Relaxed structures: LaYPt4Si4

In LaYPt4Si4, every Si atom was replaced by Ga, Ge, Sn or Pb. Each began in the structure of LaYPt4Si4, and the atoms and the lattice relaxed within its symmetry.

LaYPt4Ge4 (P4mm), held on the lattice of LaYPt4Si4, relaxed in PBEsol:
{"group": "P4mm", "cell": {"a": 4.209, "c": 9.815}, "sites": [["Ge", "1a", 0, 0, 0.1315], ["Ge", "1b", 0.5, 0.5, 0.8652], ["Ge", "2c", 0, 0.5, 0.5032], ["La", "1b", 0.5, 0.5, 0.2542], ["Pt", "1a", 0, 0, 0.3759], ["Pt", "1b", 0.5, 0.5, 0.6267], ["Pt", "2c", 0, 0.5, 0.9961], ["Y", "1a", 0, 0, 0.7478]]}
